Relaxed structures: PtCu

A uniaxial stress strained PtCu along [0001]. Positive strain is tensile. Indices refer to the conventional cell of the ordered crystal (R-3m). On the cubic axes of the simpler crystal in which Cu and Pt aren't told apart, [0001] is of the type <111>. The atoms and the rest of the lattice relaxed, so that the only stress is the imposed one.

PtCu (R-3m), +1.5% uniaxial strain along [0001], relaxed in PBEsol (our DFT code):
{"group": "R-3m", "cell": {"a": 2.694, "c": 12.885}, "sites": [["Cu", "3a", 0, 0, 0], ["Pt", "3b", 0, 0, 0.5]]}

PtCu (R-3m), +1.5% uniaxial strain along [0001], relaxed in PBE (Quantum ESPRESSO) (doubtful):
{"group": "R-3m", "cell": {"a": 2.728, "c": 13.084}, "sites": [["Cu", "3a", 0, 0, 0], ["Pt", "3b", 0, 0, 0.5]]}

PtCu (R-3m), +3% uniaxial strain along [0001], relaxed in PBEsol (our DFT code):
{"group": "R-3m", "cell": {"a": 2.685, "c": 13.075}, "sites": [["Cu", "3a", 0, 0, 0], ["Pt", "3b", 0, 0, 0.5]]}

PtCu (R-3m), +3% uniaxial strain along [0001], relaxed in PBE (Quantum ESPRESSO) (doubtful):
{"group": "R-3m", "cell": {"a": 2.718, "c": 13.278}, "sites": [["Cu", "3a", 0, 0, 0], ["Pt", "3b", 0, 0, 0.5]]}

PtCu (R-3m), +4.5% uniaxial strain along [0001], relaxed in PBEsol (our DFT code):
{"group": "R-3m", "cell": {"a": 2.676, "c": 13.266}, "sites": [["Cu", "3a", 0, 0, 0], ["Pt", "3b", 0, 0, 0.5]]}

PtCu (R-3m), +4.5% uniaxial strain along [0001], relaxed in PBE (Quantum ESPRESSO) (doubtful):
{"group": "R-3m", "cell": {"a": 2.708, "c": 13.471}, "sites": [["Cu", "3a", 0, 0, 0], ["Pt", "3b", 0, 0, 0.5]]}

PtCu (R-3m), +4.5% uniaxial strain along [0001], relaxed in r2SCAN (our DFT code):
{"group": "R-3m", "cell": {"a": 2.692, "c": 13.305}, "sites": [["Cu", "3a", 0, 0, 0], ["Pt", "3b", 0, 0, 0.5]]}

PtCu (R-3m), +4.5% uniaxial strain along [0001], relaxed in LDA (SIESTA):
{"group": "R-3m", "cell": {"a": 2.652, "c": 13.157}, "sites": [["Cu", "3a", 0, 0, 0], ["Pt", "3b", 0, 0, 0.5]]}

PtCu (R-3m), +4.5% uniaxial strain along [0001], other dimensions held, relaxed in PBEsol (our DFT code):
{"group": "R-3m", "cell": {"a": 2.705, "c": 13.266}, "sites": [["Cu", "3a", 0, 0, 0], ["Pt", "3b", 0, 0, 0.5]]}

PtCu (R-3m), +4.5% uniaxial strain along [0001], other dimensions held, relaxed in PBE (Quantum ESPRESSO) (doubtful):
{"group": "R-3m", "cell": {"a": 2.738, "c": 13.471}, "sites": [["Cu", "3a", 0, 0, 0], ["Pt", "3b", 0, 0, 0.5]]}
